Relaxed structures: Rh3Cu7

Films of Rh3Cu7 with (110) faces were cut to different thicknesses. Each has the bulk's composition, and bare surfaces. Indices refer to the conventional cell of the ordered crystal (C2/m). On the cubic axes of the simpler crystal in which Cu and Rh aren't told apart, (110) is of the type {511}. The in-plane lattice was held at the bulk's, and all atoms relaxed.

Rh3Cu7 (C2/m), relaxed in r2SCAN+D3(BJ)-ATM:
{"group": "C2/m", "cell": {"a": 13.152, "b": 3.659, "c": 5.162, "beta": 101.45}, "sites": [["Cu", "2c", 0, 0, 0.5], ["Cu", "4i", 0.0982, 0.5, 0.3025], ["Cu", "4i", 0.1002, 0.5, 0.8058], ["Cu", "4i", 0.1996, 0, 0.0978], ["Rh", "2a", 0, 0, 0], ["Rh", "4i", 0.1976, 0, 0.6007]]}

The (110) surface of Rh3Cu7 (C2/m), 3.5 Å film, relaxed in r2SCAN:
10
Lattice="5.1747 0.004 0 -1.3148 6.7157 0 0 0 15.824" pbc="T T F"
Cu -0.031 5.967 6.636
Cu 2.592 6.003 6.601
Cu -0.027 3.492 7.219
Rh 2.554 3.508 7.226
Rh 0.001 1.003 7.912
Cu 2.588 1.005 7.912
Rh 1.308 5.219 8.598
Cu 3.888 5.234 8.605
Cu 1.269 2.724 9.223
Cu 3.893 2.76 9.188

The (110) surface of Rh3Cu7 (C2/m), 3.5 Å film, relaxed in PBEsol:
10
Lattice="5.1508 0 0 -1.3139 6.6854 0 0 0 15.824" pbc="T T F"
Cu -0.046 5.937 6.634
Cu 2.568 5.972 6.603
Cu -0.023 3.473 7.215
Rh 2.552 3.489 7.237
Rh 0 0.999 7.912
Cu 2.575 0.999 7.912
Rh 1.285 5.194 8.587
Cu 3.86 5.21 8.609
Cu 1.269 2.711 9.221
Cu 3.883 2.746 9.19

The (110) surface of Rh3Cu7 (C2/m), 3.5 Å film, relaxed in r2SCAN+D3(BJ)-ATM:
10
Lattice="5.1616 0.0042 0 -1.3111 6.6986 0 0 0 15.824" pbc="T T F"
Cu -0.029 5.949 6.637
Cu 2.585 5.987 6.6
Cu -0.027 3.482 7.217
Rh 2.546 3.498 7.221
Rh 0.001 1.001 7.912
Cu 2.582 1.003 7.912
Rh 1.306 5.207 8.603
Cu 3.879 5.222 8.607
Cu 1.267 2.718 9.224
Cu 3.881 2.756 9.187

The (110) surface of Rh3Cu7 (C2/m), 7.0 Å film, relaxed in r2SCAN:
20
Lattice="5.1747 0.004 0 -1.3148 6.7157 0 0 0 19.3393" pbc="T T F"
Cu -0.024 5.935 6.597
Cu 2.602 5.966 6.614
Rh 2.556 3.44 7.316
Cu -0.043 3.503 7.28
Rh 0.042 1.054 7.81
Cu 2.61 0.994 7.863
Rh 1.29 5.24 8.612
Cu 3.899 5.248 8.628
Cu 3.889 2.713 9.344
Cu 1.258 2.705 9.388
Cu 1.288 0.302 9.995
Cu 3.919 0.31 9.951
Cu -0.037 4.482 10.712
Rh 2.572 4.49 10.727
Rh -0.04 1.957 11.529
Cu 2.567 2.021 11.477
Rh 1.306 6.29 12.023
Cu 3.905 6.227 12.059
Cu 1.261 3.764 12.726
Cu 3.887 3.795 12.742

The (110) surface of Rh3Cu7 (C2/m), 7.0 Å film, relaxed in PBEsol:
20
Lattice="5.1508 0 0 -1.3139 6.6854 0 0 0 19.3393" pbc="T T F"
Cu -0.03 5.911 6.608
Cu 2.584 5.932 6.621
Rh 2.541 3.423 7.324
Cu -0.047 3.489 7.282
Rh 0.038 1.051 7.821
Cu 2.597 0.987 7.867
Rh 1.279 5.213 8.616
Cu 3.875 5.221 8.632
Cu 3.867 2.699 9.345
Cu 1.25 2.693 9.387
Cu 1.284 0.298 9.994
Cu 3.9 0.303 9.952
Cu -0.039 4.461 10.707
Rh 2.558 4.468 10.723
Rh -0.038 1.946 11.519
Cu 2.553 2.01 11.472
Rh 1.296 6.259 12.015
Cu 3.884 6.193 12.057
Cu 1.253 3.75 12.718
Cu 3.867 3.77 12.731

The (110) surface of Rh3Cu7 (C2/m), 7.0 Å film, relaxed in r2SCAN+D3(BJ)-ATM:
20
Lattice="5.1616 0.0042 0 -1.3111 6.6986 0 0 0 19.3393" pbc="T T F"
Cu -0.024 5.92 6.601
Cu 2.594 5.951 6.618
Rh 2.55 3.43 7.316
Cu -0.043 3.495 7.284
Rh 0.041 1.052 7.814
Cu 2.603 0.992 7.87
Rh 1.287 5.227 8.615
Cu 3.89 5.235 8.631
Cu 3.879 2.707 9.345
Cu 1.255 2.698 9.388
Cu 1.285 0.3 9.994
Cu 3.909 0.309 9.951
Cu -0.037 4.471 10.708
Rh 2.566 4.479 10.724
Rh -0.039 1.951 11.526
Cu 2.561 2.015 11.469
Rh 1.303 6.276 12.023
Cu 3.896 6.211 12.055
Cu 1.259 3.754 12.722
Cu 3.877 3.785 12.738

The (110) surface of Rh3Cu7 (C2/m), 10.5 Å film, relaxed in r2SCAN:
30
Lattice="5.1747 0.004 0 -1.3148 6.7157 0 0 0 22.8545" pbc="T T F"
Cu -0.027 5.935 6.635
Cu 2.583 5.967 6.638
Rh 2.569 3.454 7.248
Cu -0.024 3.515 7.268
Rh 0.019 1.065 7.804
Cu 2.594 1 7.864
Cu 3.892 5.232 8.648
Rh 1.3 5.224 8.654
Cu 1.305 2.716 9.331
Cu 3.887 2.739 9.302
Cu 1.262 0.283 9.962
Cu 3.898 0.302 9.958
Cu -0.028 4.474 10.746
Rh 2.595 4.451 10.799
Rh 0.002 2.007 11.427
Cu 2.589 2.009 11.427
Rh 1.268 6.283 12.055
Cu 3.891 6.26 12.109
Cu 1.28 3.715 12.897
Cu 3.916 3.734 12.893
Cu 3.873 1.302 13.524
Cu 1.291 1.279 13.552
Cu -0.029 5.501 14.207
Rh 2.563 5.51 14.2
Cu 2.583 3.017 14.991
Rh -0.016 2.949 15.051
Cu 0.027 0.499 15.587
Rh 2.608 0.564 15.607
Cu 1.28 4.767 16.217
Cu 3.89 4.798 16.22

The (110) surface of Rh3Cu7 (C2/m), 10.5 Å film, relaxed in PBEsol:
30
Lattice="5.1508 0 0 -1.3139 6.6854 0 0 0 22.8545" pbc="T T F"
Cu -0.032 5.911 6.649
Cu 2.568 5.934 6.651
Rh 2.549 3.436 7.268
Cu -0.032 3.498 7.278
Rh 0.02 1.059 7.824
Cu 2.586 0.993 7.876
Rh 1.288 5.199 8.661
Cu 3.867 5.206 8.657
Cu 1.293 2.704 9.34
Cu 3.866 2.723 9.312
Cu 1.26 0.28 9.972
Cu 3.88 0.295 9.968
Cu -0.032 4.455 10.747
Rh 2.575 4.431 10.796
Rh 0 1.998 11.427
Cu 2.575 1.998 11.427
Rh 1.262 6.25 12.059
Cu 3.869 6.225 12.108
Cu 1.271 3.7 12.887
Cu 3.891 3.715 12.882
Cu 1.285 1.272 13.543
Cu 3.857 1.291 13.515
Cu -0.031 5.475 14.197
Rh 2.549 5.482 14.193
Rh -0.02 2.936 15.031
Cu 2.564 3.002 14.979
Cu 0.032 0.497 15.576
Rh 2.602 0.559 15.587
Cu 1.269 4.747 16.204
Cu 3.869 4.77 16.206

The (110) surface of Rh3Cu7 (C2/m), 10.5 Å film, relaxed in r2SCAN+D3(BJ)-ATM:
30
Lattice="5.1616 0.0042 0 -1.3111 6.6986 0 0 0 22.8545" pbc="T T F"
Cu -0.026 5.92 6.643
Cu 2.576 5.952 6.646
Rh 2.563 3.443 7.252
Cu -0.024 3.507 7.275
Rh 0.019 1.063 7.81
Cu 2.588 0.998 7.875
Rh 1.297 5.211 8.661
Cu 3.882 5.219 8.656
Cu 1.302 2.709 9.337
Cu 3.877 2.734 9.308
Cu 1.258 0.283 9.966
Cu 3.889 0.303 9.962
Cu -0.027 4.463 10.749
Rh 2.589 4.439 10.801
Rh 0.002 2.002 11.427
Cu 2.582 2.004 11.427
Cu 3.881 6.244 12.106
Rh 1.265 6.267 12.054
Cu 1.276 3.705 12.892
Cu 3.907 3.725 12.888
Cu 1.288 1.274 13.546
Cu 3.863 1.299 13.518
Cu -0.028 5.487 14.199
Rh 2.556 5.496 14.193
Rh -0.015 2.94 15.044
Cu 2.577 3.01 14.98
Cu 0.027 0.497 15.579
Rh 2.602 0.565 15.602
Cu 1.277 4.755 16.209
Cu 3.88 4.786 16.211

The (110) surface of Rh3Cu7 (C2/m), 14.1 Å film, relaxed in r2SCAN+D3(BJ)-ATM:
40
Lattice="5.1616 0.0042 0 -1.3111 6.6986 0 0 0 26.3698" pbc="T T F"
Cu -0.029 5.926 6.628
Cu 2.576 5.962 6.633
Rh 2.557 3.448 7.253
Cu -0.028 3.506 7.269
Rh 0.021 1.061 7.82
Cu 2.588 1.001 7.876
Rh 1.292 5.223 8.645
Cu 3.883 5.23 8.641
Cu 1.295 2.712 9.335
Cu 3.875 2.734 9.3
Cu 1.259 0.281 9.987
Cu 3.882 0.302 9.976
Cu -0.023 4.474 10.736
Rh 2.59 4.452 10.762
Rh -0.011 2.013 11.426
Cu 2.578 2.005 11.425
Cu 3.871 6.234 12.128
Rh 1.269 6.258 12.096
Cu 1.307 3.726 12.847
Cu 3.9 3.749 12.85
Cu 1.266 1.26 13.519
Cu 3.859 1.283 13.523
Cu -0.016 5.473 14.242
Rh 2.585 5.45 14.274
Rh 0.015 2.992 14.944
Cu 2.588 3.004 14.945
Cu 0.027 0.53 15.634
Rh 2.576 0.557 15.608
Cu 1.284 4.707 16.394
Cu 3.907 4.728 16.382
Cu 3.87 2.297 17.035
Cu 1.291 2.275 17.07
Cu -0.029 6.478 17.728
Rh 2.562 6.484 17.725
Rh -0.017 3.944 18.55
Cu 2.577 4.008 18.494
Cu 0.032 1.498 19.101
Rh 2.609 1.561 19.116
Cu 1.278 5.746 19.737
Cu 3.884 5.781 19.742
